Relaxed structures: YSc3Sb4

In YSc3Sb4, a fraction x of the Sb atoms was replaced by As. Every composition used one cell of 16 atoms with 8 of these sites, and the atoms and the lattice relaxed.

YSc3Sb4 (Cmmm), relaxed in r2SCAN (VASP):
{"group": "Cmmm", "cell": {"a": 8.447, "b": 11.949, "c": 4.227}, "sites": [["Sb", "4h", 0.2399, 0.5, 0.5], ["Sb", "4i", 0, 0.255, 0], ["Sc", "2b", 0, 0.5, 0], ["Sc", "4f", 0.25, 0.25, 0.5], ["Y", "2a", 0, 0, 0]]}

YSc3Sb4 (Cmmm), relaxed in PBEsol (VASP):
{"group": "Cmmm", "cell": {"a": 8.327, "b": 11.778, "c": 4.166}, "sites": [["Sb", "4h", 0.2395, 0.5, 0.5], ["Sb", "4i", 0, 0.2552, 0], ["Sc", "2b", 0, 0.5, 0], ["Sc", "4f", 0.25, 0.25, 0.5], ["Y", "2a", 0, 0, 0]]}

Y2Sc6Sb7As (Imm2), relaxed in PBEsol (VASP):
{"group": "Imm2", "cell": {"a": 8.26, "b": 11.7, "c": 8.254}, "sites": [["As", "2b", 0, 0.5, 0.4926], ["Sb", "2a", 0, 0, 0.5129], ["Sb", "2a", 0, 0, 0.9874], ["Sb", "2b", 0, 0.5, 0.0091], ["Sb", "8e", 0.2489, 0.2446, 0.7494], ["Sc", "4c", 0.2396, 0.5, 0.2582], ["Sc", "4d", 0, 0.25, 0.0006], ["Sc", "4d", 0, 0.2571, 0.4979], ["Y", "4c", 0.2455, 0.5, 0.7435]]}

Y2Sc6Sb3As5 (Imm2), relaxed in PBEsol (VASP):
{"group": "Imm2", "cell": {"a": 8.026, "b": 11.268, "c": 8.02}, "sites": [["As", "2a", 0, 0, 0.9919], ["As", "8e", 0.2498, 0.2549, 0.2498], ["Sb", "2a", 0, 0, 0.5096], ["Sb", "2b", 0, 0.5, 0.0135], ["Sb", "2b", 0, 0.5, 0.4868], ["Sc", "4c", 0.2405, 0, 0.7575], ["Sc", "4d", 0, 0.2439, 0.9978], ["Sc", "4d", 0, 0.25, 0.5004], ["Y", "4c", 0.2456, 0, 0.2439]]}

Y2Sc6SbAs7 (Imm2), relaxed in PBEsol (VASP):
{"group": "Imm2", "cell": {"a": 7.869, "b": 11.09, "c": 7.859}, "sites": [["As", "2a", 0, 0, 0.9888], ["As", "2b", 0, 0.5, 0.0093], ["As", "2b", 0, 0.5, 0.4912], ["As", "8e", 0.2497, 0.2448, 0.7496], ["Sb", "2a", 0, 0, 0.5141], ["Sc", "4c", 0.2411, 0.5, 0.2568], ["Sc", "4d", 0, 0.25, 0], ["Sc", "4d", 0, 0.2562, 0.498], ["Y", "4c", 0.2458, 0.5, 0.7442]]}

YSc3As4 (Cmmm), relaxed in r2SCAN (VASP):
{"group": "Cmmm", "cell": {"a": 7.88, "b": 11.146, "c": 3.943}, "sites": [["As", "4h", 0.2399, 0.5, 0.5], ["As", "4i", 0, 0.2551, 0], ["Sc", "2b", 0, 0.5, 0], ["Sc", "4f", 0.25, 0.25, 0.5], ["Y", "2a", 0, 0, 0]]}

YSc3As4 (Cmmm), relaxed in PBEsol (VASP):
{"group": "Cmmm", "cell": {"a": 7.781, "b": 11.008, "c": 3.895}, "sites": [["As", "4h", 0.2394, 0.5, 0.5], ["As", "4i", 0, 0.2553, 0], ["Sc", "2b", 0, 0.5, 0], ["Sc", "4f", 0.25, 0.25, 0.5], ["Y", "2a", 0, 0, 0]]}
